Relaxed structures: Fe5Sn

One point defect at a time was put into Fe5Sn: Sn-on-Fe antisite (next to 12 Fe and 2 Sn); Fe vacancy (next to 11 Fe and 3 Sn); Sn-on-Fe antisite (next to 8 Fe and 3 Sn). The perfect cell has 36 atoms. Its lattice was held, and the atoms relaxed.

A neutral Sn-on-Fe antisite (next to 12 Fe and 2 Sn) in Fe5Sn (P-3m1), 36-atom cell, spin-polarized, relaxed in PBEsol:
{"group": "P-31m", "cell": {"a": 7.08, "c": 10.299}, "sites": [["Fe", "1b", 0, 0, 0.5], ["Fe", "2c", "1/3", "2/3", 0], ["Fe", "2d", "1/3", "2/3", 0.5], ["Fe", "6k", 0, 0.3304, 0.1507], ["Fe", "6k", 0, 0.3332, 0.418], ["Fe", "6k", 0, 0.3365, 0.6473], ["Fe", "6k", 0, 0.3443, 0.9128], ["Sn", "1a", 0, 0, 0], ["Sn", "2e", 0, 0, 0.2652], ["Sn", "4h", "1/3", "2/3", 0.2501]]}

A neutral Fe vacancy (next to 11 Fe and 3 Sn) in Fe5Sn (P-3m1), 36-atom cell, spin-polarized, relaxed in PBEsol:
{"group": "P31m", "cell": {"a": 7.08, "c": 10.299}, "sites": [["Fe", "1a", 0, 0, 0.0389], ["Fe", "1a", 0, 0, 0.4205], ["Fe", "1a", 0, 0, 0.6435], ["Fe", "2b", "1/3", "2/3", 0.1567], ["Fe", "2b", "1/3", "2/3", 0.419], ["Fe", "2b", "1/3", "2/3", 0.6477], ["Fe", "2b", "1/3", "2/3", 0.9196], ["Fe", "3c", 0, 0.3153, 0.866], ["Fe", "3c", 0, 0.334, 0.5864], ["Fe", "3c", 0, 0.3404, 0.0932], ["Fe", "3c", 0, 0.3479, 0.3559], ["Fe", "3c", 0, 0.6591, 0.9997], ["Fe", "3c", 0, 0.6677, 0.4991], ["Sn", "3c", 0, 0.6611, 0.7511], ["Sn", "3c", 0, 0.6952, 0.2466]]}

A neutral Sn-on-Fe antisite (next to 8 Fe and 3 Sn) in Fe5Sn (P-3m1), 36-atom cell, spin-polarized, relaxed in PBEsol:
{"group": "P31m", "cell": {"a": 7.08, "c": 10.299}, "sites": [["Fe", "1a", 0, 0, 0.1579], ["Fe", "1a", 0, 0, 0.4083], ["Fe", "1a", 0, 0, 0.9316], ["Fe", "2b", "1/3", "2/3", 0.1467], ["Fe", "2b", "1/3", "2/3", 0.4111], ["Fe", "2b", "1/3", "2/3", 0.6401], ["Fe", "2b", "1/3", "2/3", 0.9192], ["Fe", "3c", 0, 0.3096, 0.8547], ["Fe", "3c", 0, 0.3305, 0.0847], ["Fe", "3c", 0, 0.3315, 0.3474], ["Fe", "3c", 0, 0.3425, 0.5745], ["Fe", "3c", 0, 0.6644, 0.0024], ["Fe", "3c", 0, 0.6652, 0.5], ["Sn", "1a", 0, 0, 0.6558], ["Sn", "3c", 0, 0.6304, 0.7564], ["Sn", "3c", 0, 0.6635, 0.2505]]}
